Relaxed structures: Ti3Ta2NbRu6

One point defect at a time was put into Ti3Ta2NbRu6: Ti vacancy (site 1 of 3); Ru-on-Ti antisite (site 3 of 3). The perfect cell has 24 atoms. Its lattice was held, and the atoms relaxed.

Ti3Ta2NbRu6 (P4mm), relaxed in N12 (VASP):
{"group": "P4mm", "cell": {"a": 4.371, "c": 9.335}, "sites": [["Nb", "1a", 0, 0, 0.9947], ["Ru", "2c", 0, 0.5, 0.1651], ["Ru", "2c", 0, 0.5, 0.5061], ["Ru", "2c", 0, 0.5, 0.8291], ["Ta", "1a", 0, 0, 0.3364], ["Ta", "1b", 0.5, 0.5, 0.3353], ["Ti", "1a", 0, 0, 0.6683], ["Ti", "1b", 0.5, 0.5, 0.6698], ["Ti", "1b", 0.5, 0.5, 0.995]]}

A neutral Ti vacancy (site 1 of 3) in Ti3Ta2NbRu6 (P4mm), 24-atom cell, relaxed in r2SCAN (our DFT code):
{"group": "I4mm", "cell": {"a": 6.206, "c": 18.769}, "sites": [["Nb", "2a", 0, 0, 0.4932], ["Nb", "2a", 0, 0, 0.9959], ["Ru", "8c", 0.2495, 0.2495, 0.752], ["Ru", "8c", 0.2497, 0.2497, 0.9153], ["Ru", "8c", 0.2497, 0.2497, 0.5829], ["Ta", "2a", 0, 0, 0.1714], ["Ta", "2a", 0, 0, 0.6699], ["Ta", "4b", 0, 0.5, 0.1688], ["Ti", "2a", 0, 0, 0.8342], ["Ti", "4b", 0, 0.5, 0.3349], ["Ti", "4b", 0, 0.5, 0.4966]]}

A neutral Ti vacancy (site 1 of 3) in Ti3Ta2NbRu6 (P4mm), 24-atom cell, relaxed in PBEsol (our DFT code):
{"group": "I4mm", "cell": {"a": 6.164, "c": 18.705}, "sites": [["Nb", "2a", 0, 0, 0.4936], ["Nb", "2a", 0, 0, 0.9956], ["Ru", "8c", 0.2496, 0.2496, 0.415], ["Ru", "8c", 0.2496, 0.2496, 0.2528], ["Ru", "8c", 0.2497, 0.2497, 0.5823], ["Ta", "2a", 0, 0, 0.1709], ["Ta", "2a", 0, 0, 0.6702], ["Ta", "4b", 0, 0.5, 0.1689], ["Ti", "2a", 0, 0, 0.8343], ["Ti", "4b", 0, 0.5, 0.3349], ["Ti", "4b", 0, 0.5, 0.4966]]}

A neutral Ti vacancy (site 1 of 3) in Ti3Ta2NbRu6 (P4mm), 24-atom cell, relaxed in N12 (VASP):
{"group": "I4mm", "cell": {"a": 6.181, "c": 18.669}, "sites": [["Nb", "2a", 0, 0, 0.4937], ["Nb", "2a", 0, 0, 0.9954], ["Ru", "8c", 0.2492, 0.2492, 0.4147], ["Ru", "8c", 0.2494, 0.2494, 0.2528], ["Ru", "8c", 0.2497, 0.2497, 0.5827], ["Ta", "2a", 0, 0, 0.1709], ["Ta", "2a", 0, 0, 0.6707], ["Ta", "4b", 0, 0.5, 0.1688], ["Ti", "2a", 0, 0, 0.8342], ["Ti", "4b", 0, 0.5, 0.3349], ["Ti", "4b", 0, 0.5, 0.4962]]}

A neutral Ru-on-Ti antisite (site 3 of 3) in Ti3Ta2NbRu6 (P4mm), 24-atom cell, relaxed in r2SCAN (our DFT code):
{"group": "I4mm", "cell": {"a": 6.206, "c": 18.769}, "sites": [["Nb", "4b", 0, 0.5, 0.4971], ["Ru", "2a", 0, 0, 0.3211], ["Ru", "8c", 0.2342, 0.2342, 0.7521], ["Ru", "8c", 0.2468, 0.2468, 0.9169], ["Ru", "8c", 0.2483, 0.2483, 0.0827], ["Ta", "2a", 0, 0, 0.1808], ["Ta", "2a", 0, 0, 0.6618], ["Ta", "4b", 0, 0.5, 0.1704], ["Ti", "2a", 0, 0, 0.0012], ["Ti", "2a", 0, 0, 0.4908], ["Ti", "2a", 0, 0, 0.8371], ["Ti", "4b", 0, 0.5, 0.3327]]}

A neutral Ru-on-Ti antisite (site 3 of 3) in Ti3Ta2NbRu6 (P4mm), 24-atom cell, relaxed in PBEsol (our DFT code):
{"group": "I4mm", "cell": {"a": 6.164, "c": 18.705}, "sites": [["Nb", "4b", 0, 0.5, 0.4971], ["Ru", "2a", 0, 0, 0.3215], ["Ru", "8c", 0.2341, 0.2341, 0.753], ["Ru", "8c", 0.2473, 0.2473, 0.9166], ["Ru", "8c", 0.2479, 0.2479, 0.0821], ["Ta", "2a", 0, 0, 0.18], ["Ta", "2a", 0, 0, 0.6613], ["Ta", "4b", 0, 0.5, 0.1702], ["Ti", "2a", 0, 0, 0.0012], ["Ti", "2a", 0, 0, 0.491], ["Ti", "2a", 0, 0, 0.8377], ["Ti", "4b", 0, 0.5, 0.3329]]}

A neutral Ru-on-Ti antisite (site 3 of 3) in Ti3Ta2NbRu6 (P4mm), 24-atom cell, relaxed in N12 (VASP):
{"group": "I4mm", "cell": {"a": 6.181, "c": 18.669}, "sites": [["Nb", "4b", 0, 0.5, 0.4974], ["Ru", "2a", 0, 0, 0.3195], ["Ru", "8c", 0.2329, 0.2329, 0.7528], ["Ru", "8c", 0.2475, 0.2475, 0.0824], ["Ru", "8c", 0.2477, 0.2477, 0.9171], ["Ta", "2a", 0, 0, 0.1812], ["Ta", "2a", 0, 0, 0.6608], ["Ta", "4b", 0, 0.5, 0.1706], ["Ti", "2a", 0, 0, 0.001], ["Ti", "2a", 0, 0, 0.4897], ["Ti", "2a", 0, 0, 0.8377], ["Ti", "4b", 0, 0.5, 0.3323]]}
